Orthorhombic BaPbSn2O6 from first principles

BaPbSn2O6 was modelled from SrPbSn2O6 (Amm2; itself made from PbZrO3 by substitution) by replacing Sr by Ba.

How was it computed?
GPAW relaxed the cell in PBE, with GPAW's PBE PAW data sets, plane waves to 800 eV, Gaussian smearing of 0.02 eV. That geometry also served for the hybrid PBE0 (VASP). A copy was also relaxed with the machine-learned potential MACE-MPA-0.

Computing times, on virtual CPUs of a shared server
Method | k-points | One run
PBE (GPAW) | 3×6×6 | 2.9 min on 2 CPUs
LAK (VASP) | 3×6×6 | not given
PBE0 (VASP) | 2×3×3 | not given
MACE-MPA-0 | n/a | under 1 s on 1 CPU
One run is the wall time to compute the 10-atom cell from scratch, at fixed geometry with those k-points, plus any analysis of its bands, orbitals and charges, which differs between methods.

The PBE0 k-mesh misses a band edge, which was reached by a step of 0.24 eV along the PBE bands. Spin-orbit coupling is left out of the properties listed below, though the crystal holds Pb.

Where are the atoms?
data_BaPbSn2O6
_symmetry_space_group_name_H-M 'Amm2'
_symmetry_Int_Tables_number 38
_cell_length_a 8.297
_cell_length_b 5.867
_cell_length_c 5.906
_cell_angle_alpha 90
_cell_angle_beta 90
_cell_angle_gamma 90
loop_
_atom_site_label
_atom_site_fract_x
_atom_site_fract_y
_atom_site_fract_z
O1 0.2511 0.2597 0.282
O2 0 0 0.52
O3 0.5 0 0.5508
Ba1 0 0 0.0197
Sn1 0.2515 0 0.517
Pb1 0.5 0 0.9618

What does the calculation predict?
Method | Band gap (eV) | Formation energy (eV/atom) | Volume per atom (Å³) | Harmonic-mean electron mass (m_e)
PBE | 0.77 | −1.757 | 14.38 | 0.222
PBE0 | 2.97 | n/a | n/a | n/a
MACE-MPA-0 | n/a | −1.929 | 14.50 | n/a

In PBE the gap is indirect; the valence edge is mainly O p; the conduction edge is mainly Sn s. In VASP, PBE gives a band gap of 0.62 eV. Local-orbital vdW-DF in the program SIESTA disagrees on the band gap, giving 0.00 eV.

What is known of its stability?
At 0 K, MACE-MPA-0 finds it unstable, with imaginary vibration at the zone centre (down to 42i cm⁻¹).